Relaxed structures: TaNbWMo

Films of TaNbWMo with (110) faces were cut to different thicknesses. Each has the bulk's composition, and bare surfaces. The in-plane lattice was held at the bulk's, and all atoms relaxed.

The (110) surface of TaNbWMo (F-43m), 4.5 Å film, relaxed in r2SCAN (VASP):
8
Lattice="6.4498 0 0 0 4.5607 0 0 0 15.2641" pbc="T T F"
Nb 6.429 2.28 6.521
Mo 1.639 0 6.572
W 4.813 0 6.615
Ta 3.244 2.28 6.582
W 1.588 2.28 8.65
Ta 0.019 0 8.682
Nb 3.204 0 8.743
Mo 4.864 2.28 8.692

The (110) surface of TaNbWMo (F-43m), 4.5 Å film, relaxed in PBEsol (VASP):
8
Lattice="6.4036 0 0 0 4.5281 0 0 0 15.2641" pbc="T T F"
Nb 6.385 2.264 6.527
Mo 1.629 0 6.593
W 4.778 0 6.622
Ta 3.217 2.264 6.579
W 1.576 2.264 8.642
Ta 0.015 0 8.685
Nb 3.183 0 8.737
Mo 4.831 2.264 8.671

The (110) surface of TaNbWMo (F-43m), 6.8 Å film, relaxed in r2SCAN (VASP):
12
Lattice="6.4498 0 0 0 4.5607 0 0 0 17.5282" pbc="T T F"
Mo 1.617 0 6.533
W 4.835 0 6.535
Ta 3.228 2.28 6.515
Nb 6.445 2.28 6.511
Nb 3.231 0 8.764
Ta 6.444 0 8.764
W 1.617 2.28 8.764
Mo 4.832 2.28 8.764
Mo 1.617 0 10.995
W 4.835 0 10.993
Ta 3.228 2.28 11.013
Nb 6.445 2.28 11.017

The (110) surface of TaNbWMo (F-43m), 6.8 Å film, relaxed in PBEsol (VASP):
12
Lattice="6.4036 0 0 0 4.5281 0 0 0 17.5282" pbc="T T F"
Ta 3.204 2.264 6.527
Nb 6.4 2.264 6.526
Mo 1.605 0 6.558
W 4.8 0 6.554
Nb 3.209 0 8.764
Ta 6.398 0 8.764
W 1.605 2.264 8.764
Mo 4.797 2.264 8.764
Mo 1.605 0 10.97
W 4.8 0 10.974
Ta 3.204 2.264 11.001
Nb 6.4 2.264 11.002

The (110) surface of TaNbWMo (F-43m), 9.1 Å film, relaxed in r2SCAN (VASP):
16
Lattice="6.4498 0 0 0 4.5607 0 0 0 19.7922" pbc="T T F"
Mo 1.617 0 6.536
W 4.833 0 6.539
Ta 3.23 2.28 6.531
Nb 6.445 2.28 6.518
Ta 6.446 0 8.745
W 1.613 2.28 8.737
Mo 4.835 2.28 8.744
Nb 3.23 0 8.752
Mo 1.611 0 11.048
Nb 0.005 2.28 11.04
Ta 3.221 2.28 11.047
W 4.838 0 11.055
Ta 0.005 0 13.261
Nb 3.22 0 13.274
W 1.608 2.28 13.254
Mo 4.842 2.28 13.257

The (110) surface of TaNbWMo (F-43m), 9.1 Å film, relaxed in PBEsol (VASP):
16
Lattice="6.4036 0 0 0 4.5281 0 0 0 19.7922" pbc="T T F"
Nb 6.399 2.264 6.545
Mo 1.606 0 6.568
W 4.798 0 6.567
Ta 3.207 2.264 6.554
W 1.601 2.264 8.747
Nb 3.206 0 8.761
Ta 6.4 0 8.755
Mo 4.801 2.264 8.753
Mo 1.599 0 11.039
W 4.803 0 11.045
Nb 0.004 2.264 11.032
Ta 3.198 2.264 11.037
Ta 0.005 0 13.238
Nb 3.197 0 13.247
W 1.597 2.264 13.225
Mo 4.808 2.264 13.224
